Relaxed structures: KCrAs2O7

In KCrAs2O7, every As atom was replaced by P or Bi. Each began in the structure of KCrAs2O7, and the atoms and the lattice relaxed within its symmetry.

KCrP2O7 (C2), held on the lattice of KCrAs2O7, spin-polarized, relaxed in PBEsol (VASP):
{"group": "C2", "cell": {"a": 7.521, "b": 8.383, "c": 6.518, "beta": 108.56}, "sites": [["Cr", "2a", 0, 0.4992, 0], ["K", "2b", 0, 0.1655, 0.5], ["O", "2a", 0, 0.9261, 0], ["O", "4c", 0.1058, 0.6745, 0.864], ["O", "4c", 0.1392, 0.3452, 0.86], ["O", "4c", 0.2322, 0.9519, 0.7852], ["P", "4c", 0.177, 0.8408, 0.9453]]}
